Ti5Al11 (Pmm2)

The starting structure is that of Al (P6_3/mmc), with 5/16 of the Al replaced by Ti in one ordered arrangement.

We optimised the atoms and lattice with plane-wave r2SCAN in VASP, keeping the symmetry. We then ran r2SCAN-L (VASP) on the result. For comparison we relaxed it with PBEsol (VASP) and the machine-learned potential PET-MAD-S 1.6.

Computing times, on virtual CPUs of a shared Intel Xeon server
Method | k-points | One run
r2SCAN (VASP) | 12×8×2 | 4.7 min on 16 CPUs
PBEsol (VASP) | 12×8×2 | 3.3 min on 4 CPUs
r2SCAN-L (VASP) | 12×8×2 | 5 min on 8 CPUs
rSCAN (VASP) | 12×8×2 | 20 min on 8 CPUs
HSE06 (VASP) | 12×8×2 | 1.8 h on 16 CPUs
PET-MAD-S 1.6 | n/a | under 1 s on 1 CPU
One run is the wall time to compute the 16-atom cell from scratch, at fixed geometry with those k-points, plus any analysis of its bands, orbitals and charges, which differs between methods. HSE06 (VASP) takes its exact exchange from every second k-point along each axis.

r2SCAN-L is an orbital-free form of r2SCAN, which takes the density's Laplacian in place of the kinetic energy density. The density of states is a broadened average over interpolated bands, and can be 20% or more from the value at the Fermi level itself.

The crystal is orthorhombic, Pmm2 (No. 25), with a = 2.864 Å, b = 4.598 Å, c = 19.611 Å. Its sites are Al 1c (1/2, 0, 0.9574), 1d (1/2, 1/2, 0.7903), 1a (0, 0, 0.5811), 1d (1/2, 1/2, 0.5442), 1c (1/2, 0, 0.4564), 1b (0, 1/2, 0.4193), 1d (1/2, 1/2, 0.2942), 1c (1/2, 0, 0.2139), 1b (0, 1/2, 0.1650), 1a (0, 0, 0.0861), 1d (1/2, 1/2, 0.0378); Ti 1b (0, 1/2, 0.9157), 1a (0, 0, 0.8294), 1c (1/2, 0, 0.7049), 1b (0, 1/2, 0.6678), 1a (0, 0, 0.3363).

Property | r2SCAN | PBEsol | PET-MAD-S 1.6 | r2SCAN-L
Formation energy (eV/atom) | −0.198 | −0.188 | −0.190 | n/a
Density of states within 0.4 eV of E_F (states/eV per atom) | 0.62 | 0.69 | n/a | 0.67

The hybrid HSE06 in the program VASP disagrees on the density of states within 0.4 eV of E_F, giving 0.43 states/eV per atom.

At 0 K, PET-MAD-S 1.6 finds it unstable against strain.